Relaxed structures: Si7C

A uniaxial stress strained Si7C along [11-20]. Positive strain is tensile. The atoms and the rest of the lattice relaxed, so that the only stress is the imposed one.

Si7C (P3m1), -1.6% uniaxial strain along [11-20], relaxed in PBE (VASP):
{"group": "Cm", "cell": {"a": 6.403, "b": 3.619, "c": 12.239, "beta": 90.05}, "sites": [["C", "2a", 0.0016, 0, 0.5889], ["Si", "2a", 0.0008, 0, 0.4322], ["Si", "2a", 0.0009, 0, 0.0926], ["Si", "2a", 0.1657, 0.5, 0.6345], ["Si", "2a", 0.1688, 0.5, 0.8282], ["Si", "2a", 0.3311, 0, 0.3578], ["Si", "2a", 0.3315, 0, 0.1653], ["Si", "2a", 0.4996, 0.5, 0.9006]]}

Si7C (P3m1), -0.8% uniaxial strain along [11-20], relaxed in PBE (VASP):
{"group": "Cm", "cell": {"a": 6.387, "b": 3.648, "c": 12.227, "beta": 90.02}, "sites": [["C", "2a", 0.0008, 0, 0.5888], ["Si", "2a", 0.0004, 0, 0.4319], ["Si", "2a", 0.0004, 0, 0.0928], ["Si", "2a", 0.1662, 0.5, 0.6345], ["Si", "2a", 0.1677, 0.5, 0.8285], ["Si", "2a", 0.3322, 0, 0.3579], ["Si", "2a", 0.3324, 0, 0.1651], ["Si", "2a", 0.4998, 0.5, 0.9005]]}

Si7C (P3m1), +0.8% uniaxial strain along [11-20], relaxed in PBE (VASP):
{"group": "Cm", "cell": {"a": 6.354, "b": 3.707, "c": 12.203, "beta": 90.02}, "sites": [["C", "2a", 0.0008, 0, 0.5887], ["Si", "2a", 0.0004, 0, 0.0932], ["Si", "2a", 0.0004, 0, 0.4315], ["Si", "2a", 0.1656, 0.5, 0.3581], ["Si", "2a", 0.1657, 0.5, 0.1647], ["Si", "2a", 0.333, 0, 0.6346], ["Si", "2a", 0.3344, 0, 0.829], ["Si", "2a", 0.4998, 0.5, 0.9003]]}

Si7C (P3m1), +1.6% uniaxial strain along [11-20], relaxed in PBE (VASP):
{"group": "Cm", "cell": {"a": 6.338, "b": 3.737, "c": 12.189, "beta": 90.04}, "sites": [["C", "2a", 0.0016, 0, 0.5886], ["Si", "2a", 0.0007, 0, 0.0933], ["Si", "2a", 0.0008, 0, 0.4313], ["Si", "2a", 0.1644, 0.5, 0.3582], ["Si", "2a", 0.1647, 0.5, 0.1645], ["Si", "2a", 0.3327, 0, 0.6346], ["Si", "2a", 0.3355, 0, 0.8293], ["Si", "2a", 0.4996, 0.5, 0.9002]]}

Si7C (P3m1), +1.6% uniaxial strain along [11-20], other dimensions held, relaxed in PBE (VASP):
{"group": "Cm", "cell": {"a": 6.37, "b": 3.737, "c": 12.215, "beta": 90.0}, "sites": [["C", "2a", 0.0013, 0, 0.4116], ["Si", "2a", 0.0006, 0, 0.9066], ["Si", "2a", 0.0007, 0, 0.5688], ["Si", "2a", 0.1652, 0.5, 0.6417], ["Si", "2a", 0.1652, 0.5, 0.8355], ["Si", "2a", 0.3327, 0, 0.3654], ["Si", "2a", 0.3348, 0, 0.1706], ["Si", "2a", 0.4996, 0.5, 0.0998]]}
